Relaxed structures: SnGe6Si

One point defect at a time was put into SnGe6Si: Ge vacancy (site 3 of 4); Ge-on-Sn antisite. The perfect cell has 32 atoms. Its lattice was held, and the atoms relaxed.

SnGe6Si (Amm2), relaxed in r2SCAN (VASP):
{"group": "Amm2", "cell": {"a": 4.077, "b": 8.146, "c": 11.533}, "sites": [["Ge", "2a", 0, 0, 0.626], ["Ge", "2b", 0.5, 0, 0.501], ["Ge", "4d", 0, 0.2414, 0.7544], ["Ge", "4e", 0.5, 0.2469, 0.8761], ["Si", "2b", 0.5, 0, 0.9898], ["Sn", "2a", 0, 0, 0.122]]}

SnGe6Si (Amm2), relaxed in LAK (VASP):
{"group": "Amm2", "cell": {"a": 4.156, "b": 8.3, "c": 11.758}, "sites": [["Ge", "2a", 0, 0, 0.6261], ["Ge", "2b", 0.5, 0, 0.5008], ["Ge", "4d", 0, 0.2414, 0.7542], ["Ge", "4e", 0.5, 0.2456, 0.8764], ["Si", "2b", 0.5, 0, 0.9902], ["Sn", "2a", 0, 0, 0.1217]]}

A neutral Ge vacancy (site 3 of 4) in SnGe6Si (Amm2), 32-atom cell, relaxed in r2SCAN (VASP):
{"group": "Cmm2", "cell": {"a": 8.155, "b": 16.291, "c": 11.533}, "sites": [["Ge", "2a", 0, 0, 0.5], ["Ge", "4c", 0.25, 0.25, 0.8738], ["Ge", "4d", 0.2426, 0.5, 0.3838], ["Ge", "4e", 0, 0.1223, 0.1258], ["Ge", "4e", 0, 0.1272, 0.6254], ["Ge", "4e", 0, 0.2492, 0.9992], ["Ge", "4e", 0, 0.3766, 0.1244], ["Ge", "4e", 0, 0.3783, 0.6157], ["Ge", "8f", 0.2459, 0.3706, 0.7416], ["Ge", "8f", 0.2489, 0.3819, 0.2486], ["Si", "2a", 0, 0, 0.0098], ["Si", "2b", 0, 0.5, 0.0096], ["Si", "4e", 0, 0.2513, 0.509], ["Sn", "4c", 0.25, 0.25, 0.3768], ["Sn", "4d", 0.2499, 0, 0.8766]]}

A neutral Ge vacancy (site 3 of 4) in SnGe6Si (Amm2), 32-atom cell, relaxed in PBEsol (GPAW):
{"group": "Cmm2", "cell": {"a": 8.169, "b": 16.309, "c": 11.518}, "sites": [["Ge", "2a", 0, 0, 0.4936], ["Ge", "4c", 0.25, 0.25, 0.8728], ["Ge", "4d", 0.2192, 0.5, 0.3956], ["Ge", "4e", 0, 0.1216, 0.1281], ["Ge", "4e", 0, 0.1254, 0.6243], ["Ge", "4e", 0, 0.2482, 0], ["Ge", "4e", 0, 0.3761, 0.1246], ["Ge", "4e", 0, 0.3843, 0.6076], ["Ge", "8f", 0.2435, 0.3708, 0.7396], ["Ge", "8f", 0.247, 0.3845, 0.251], ["Si", "2a", 0, 0, 0.0091], ["Si", "2b", 0, 0.5, 0.009], ["Si", "4e", 0, 0.2517, 0.5107], ["Sn", "4c", 0.25, 0.25, 0.3747], ["Sn", "4d", 0.2499, 0, 0.8752]]}

A neutral Ge-on-Sn antisite in SnGe6Si (Amm2), 32-atom cell, relaxed in r2SCAN (VASP):
{"group": "Cmm2", "cell": {"a": 8.155, "b": 16.291, "c": 11.533}, "sites": [["Ge", "2a", 0, 0, 0.3742], ["Ge", "2a", 0, 0, 0.8788], ["Ge", "2b", 0, 0.5, 0.3732], ["Ge", "4c", 0.25, 0.25, 0.9991], ["Ge", "4d", 0.2498, 0.5, 0.499], ["Ge", "4e", 0, 0.1214, 0.2468], ["Ge", "4e", 0, 0.1231, 0.7528], ["Ge", "4e", 0, 0.2486, 0.8743], ["Ge", "4e", 0, 0.37, 0.7454], ["Ge", "4e", 0, 0.3809, 0.242], ["Ge", "8f", 0.2469, 0.1224, 0.1215], ["Ge", "8f", 0.2478, 0.1255, 0.626], ["Si", "4c", 0.25, 0.25, 0.5124], ["Si", "4d", 0.2383, 0, 0.0029], ["Sn", "2b", 0, 0.5, 0.8781], ["Sn", "4e", 0, 0.2522, 0.3781]]}

A neutral Ge-on-Sn antisite in SnGe6Si (Amm2), 32-atom cell, relaxed in PBEsol (GPAW):
{"group": "Cmm2", "cell": {"a": 8.169, "b": 16.309, "c": 11.518}, "sites": [["Ge", "2a", 0, 0, 0.3748], ["Ge", "2a", 0, 0, 0.8786], ["Ge", "2b", 0, 0.5, 0.3738], ["Ge", "4c", 0.25, 0.25, 0.9991], ["Ge", "4d", 0.2497, 0.5, 0.4991], ["Ge", "4e", 0, 0.1215, 0.2468], ["Ge", "4e", 0, 0.1232, 0.7525], ["Ge", "4e", 0, 0.2485, 0.8748], ["Ge", "4e", 0, 0.3699, 0.7453], ["Ge", "4e", 0, 0.3809, 0.2419], ["Ge", "8f", 0.247, 0.1225, 0.1217], ["Ge", "8f", 0.2477, 0.1254, 0.6261], ["Si", "4c", 0.25, 0.25, 0.5116], ["Si", "4d", 0.2388, 0, 0.0025], ["Sn", "2b", 0, 0.5, 0.878], ["Sn", "4e", 0, 0.2523, 0.378]]}

A neutral Ge-on-Sn antisite in SnGe6Si (Amm2), 32-atom cell, relaxed in LAK (VASP):
{"group": "Cmm2", "cell": {"a": 8.311, "b": 16.6, "c": 11.758}, "sites": [["Ge", "2a", 0, 0, 0.3742], ["Ge", "2a", 0, 0, 0.8795], ["Ge", "2b", 0, 0.5, 0.3731], ["Ge", "4c", 0.25, 0.25, 0.9992], ["Ge", "4d", 0.2497, 0.5, 0.4992], ["Ge", "4e", 0, 0.1213, 0.2466], ["Ge", "4e", 0, 0.1232, 0.7527], ["Ge", "4e", 0, 0.2485, 0.8744], ["Ge", "4e", 0, 0.3699, 0.7458], ["Ge", "4e", 0, 0.3807, 0.2425], ["Ge", "8f", 0.2471, 0.1219, 0.1212], ["Ge", "8f", 0.2482, 0.1261, 0.6257], ["Si", "4c", 0.25, 0.25, 0.512], ["Si", "4d", 0.2388, 0, 0.0028], ["Sn", "2b", 0, 0.5, 0.8781], ["Sn", "4e", 0, 0.2518, 0.3786]]}
